Relaxed structures: Pt4SSe3Te4

One point defect at a time was put into Pt4SSe3Te4: Se vacancy (site 2 of 3); Pt-on-Te antisite (site 3 of 4). The perfect cell has 24 atoms. Its lattice was held, and the atoms relaxed.

Pt4SSe3Te4 (Pm), relaxed in r2SCAN+rVV10 (VASP):
{"group": "Pm", "cell": {"a": 5.308, "b": 3.869, "c": 13.366, "beta": 91.07}, "sites": [["Pt", "1a", 0.0012, 0, 0.7496], ["Pt", "1a", 0.0111, 0, 0.2568], ["Pt", "1b", 0.0229, 0.5, 0.5], ["Pt", "1b", 0.9736, 0.5, 0.9936], ["S", "1b", 0.1953, 0.5, 0.8351], ["Se", "1a", 0.7712, 0, 0.4208], ["Se", "1b", 0.2577, 0.5, 0.3381], ["Se", "1b", 0.7851, 0.5, 0.661], ["Te", "1a", 0.2489, 0, 0.081], ["Te", "1a", 0.2929, 0, 0.5861], ["Te", "1a", 0.6958, 0, 0.9077], ["Te", "1b", 0.7444, 0.5, 0.1703]]}

Pt4SSe3Te4 (Pm), relaxed in rev-vdW-DF2 (VASP):
{"group": "Pm", "cell": {"a": 5.159, "b": 3.905, "c": 13.492, "beta": 91.06}, "sites": [["Pt", "1a", 0.0034, 0, 0.7498], ["Pt", "1a", 0.011, 0, 0.2571], ["Pt", "1b", 0.0207, 0.5, 0.4999], ["Pt", "1b", 0.9748, 0.5, 0.9932], ["S", "1b", 0.2036, 0.5, 0.835], ["Se", "1a", 0.7613, 0, 0.4207], ["Se", "1b", 0.2643, 0.5, 0.3384], ["Se", "1b", 0.7781, 0.5, 0.6616], ["Te", "1a", 0.2555, 0, 0.0815], ["Te", "1a", 0.3002, 0, 0.5855], ["Te", "1a", 0.6891, 0, 0.9075], ["Te", "1b", 0.7381, 0.5, 0.1699]]}

A neutral Se vacancy (site 2 of 3) in Pt4SSe3Te4 (Pm), 24-atom cell, relaxed in r2SCAN+rVV10 (VASP):
23
Lattice="-5.308 -3.8688 -0.0513 5.308 -3.8688 0.0513 0.1205 3.8688 13.3658" pbc="T T T"
Te -1.311 -3.869 1.087
Te 3.947 -3.869 1.065
Te 1.34 -5.847 2.328
Te 1.34 -1.891 2.328
Pt -0.022 -3.869 3.435
Pt -0.072 0 3.463
Se -1.296 -1.921 4.539
Se 4.012 -1.948 4.59
Se 1.266 -3.869 5.652
Pt -0.068 -1.976 6.682
Pt 5.24 -1.893 6.733
Te -1.406 0 7.745
Te -1.581 -3.869 7.869
Se -4.054 -1.966 8.745
Se 1.254 -1.903 8.797
Pt 0.07 -3.869 9.992
Pt 0.109 0 9.999
S -0.915 -1.905 11.132
S -0.915 1.905 11.132
Te -3.611 0 12.062
Te 1.747 0 12.221
Pt 0.242 -1.943 13.287
Pt 0.242 1.943 13.287

A neutral Se vacancy (site 2 of 3) in Pt4SSe3Te4 (Pm), 24-atom cell, relaxed in rev-vdW-DF2 (VASP):
23
Lattice="-5.1592 -3.9054 -0.0513 5.1592 -3.9054 0.0513 0.1158 3.9054 13.4912" pbc="T T T"
Te -1.305 -3.905 1.105
Te 3.812 -3.905 1.078
Te 1.341 -5.901 2.339
Te 1.341 -1.91 2.339
Pt -0.011 -3.905 3.469
Pt -0.054 0 3.505
Se 3.881 -1.969 4.634
Se -1.278 -1.937 4.583
Se 1.282 -3.905 5.713
Pt -0.049 -1.984 6.742
Pt 5.11 -1.922 6.793
Te -1.406 0 7.8
Te -1.58 -3.905 7.939
Se -3.911 -1.993 8.841
Se 1.248 -1.913 8.892
Pt 0.045 -3.905 10.088
Pt 0.082 0 10.099
S -0.938 -1.917 11.24
S -0.938 1.917 11.24
Te -3.477 0 12.166
Te 1.729 0 12.327
Pt 0.231 -1.959 13.407
Pt 0.231 1.959 13.407

A neutral Pt-on-Te antisite (site 3 of 4) in Pt4SSe3Te4 (Pm), 24-atom cell, relaxed in r2SCAN+rVV10 (VASP):
24
Lattice="-5.308 -3.8688 -0.0513 5.308 -3.8688 0.0513 0.1205 3.8688 13.3658" pbc="T T T"
Te 3.919 -3.927 1.21
Te -1.389 -3.81 1.159
Pt 1.478 -5.803 2.214
Te 1.39 -1.934 2.265
Pt 0.025 -3.913 3.391
Pt 0.025 0.044 3.391
Se -1.276 -1.934 4.402
Se 4.073 -1.934 4.511
Se 1.316 -3.89 5.591
Se 1.316 0.021 5.591
Pt -0.025 -1.934 6.628
Pt 5.291 -1.934 6.72
Te -1.445 -3.859 7.785
Te -1.445 -0.009 7.785
Se -4.093 -1.934 8.834
Se 1.201 -1.934 8.845
Pt 0.063 -3.86 10.04
Pt 0.063 -0.009 10.04
S -0.986 -1.934 11.203
S -0.967 1.934 11.155
Te -3.665 0.04 12.173
Te 1.643 -0.04 12.224
Pt 0.21 1.934 13.294
Pt 0.149 -1.934 13.356

A neutral Pt-on-Te antisite (site 3 of 4) in Pt4SSe3Te4 (Pm), 24-atom cell, relaxed in rev-vdW-DF2 (VASP):
24
Lattice="-5.1592 -3.9054 -0.0513 5.1592 -3.9054 0.0513 0.1158 3.9054 13.4912" pbc="T T T"
Te 3.773 -3.979 1.231
Te -1.386 -3.832 1.179
Pt 1.515 -5.858 2.234
Te 1.382 -1.953 2.29
Pt 0.033 -3.956 3.423
Pt 0.033 0.051 3.423
Se -1.292 -1.953 4.433
Se 3.928 -1.953 4.549
Se 1.314 -3.924 5.646
Se 1.314 0.019 5.646
Pt -0.028 -1.953 6.687
Pt 5.142 -1.953 6.783
Te -1.451 -3.896 7.854
Te -1.451 -0.01 7.854
Se -3.952 -1.953 8.922
Se 1.192 -1.953 8.934
Pt 0.047 -3.896 10.138
Pt 0.047 -0.009 10.138
S -0.997 -1.953 11.32
S -0.982 1.953 11.263
Te -3.522 0.035 12.274
Te 1.637 -0.035 12.325
Pt 0.21 1.953 13.411
Pt 0.159 -1.953 13.483
